Computed properties of HfV3S8 (Cmmm)

This crystal was built from HfNb3O8 (Cmmm; itself made from NbO2 by substitution) by replacing O by S, then replacing Nb by V.

We optimised the atoms and lattice with plane-wave PBEsol in VASP, keeping the symmetry. For comparison we relaxed it with the machine-learned potential SevenNet-0.

Computing times, on virtual CPUs of a shared server
Method | k-points | One run
PBEsol (VASP) | 6×6×5 | 3.4 min on 8 CPUs
SevenNet-0 | n/a | under 1 s on 1 CPU
One run is the wall time to compute the 12-atom cell from scratch, at fixed geometry with those k-points, plus any analysis of its bands, orbitals and charges, which differs between methods.

The density of states is a broadened average over interpolated bands, and can be 20% or more from the value at the Fermi level itself. The formation energy's elemental references include the S8 molecule. The spins were started parallel, and another order may lie lower.

{"space_group": "Cmmm (No. 65)", "abc_angstrom": [8.112, 8.148, 6.592], "angles": [90, 90, 90], "sites": [["S", "4g", 0.2939, 0, 0], ["S", "8n", 0, 0.2084, 0.2329], ["S", "4h", 0.3154, 0, 0.5], ["V", "4l", 0, 0.5, 0.2242], ["V", "2a", 0, 0, 0], ["Hf", "2d", 0, 0, 0.5]]}

Formation energy (eV/atom): PBEsol gives −0.950, SevenNet-0 gives −0.836
Spin moment per atom (μB): PBEsol gives 0.10
Volume per atom (Å³): PBEsol gives 18.15, SevenNet-0 gives 18.90
Density of states within 0.4 eV of E_F (states/eV per atom): PBEsol gives 0.63

It has no band gap in PBEsol, and the states at the Fermi level are mainly V d and S p.

At 0 K, SevenNet-0 finds it unstable, with imaginary vibration at the zone centre (down to 101i cm⁻¹).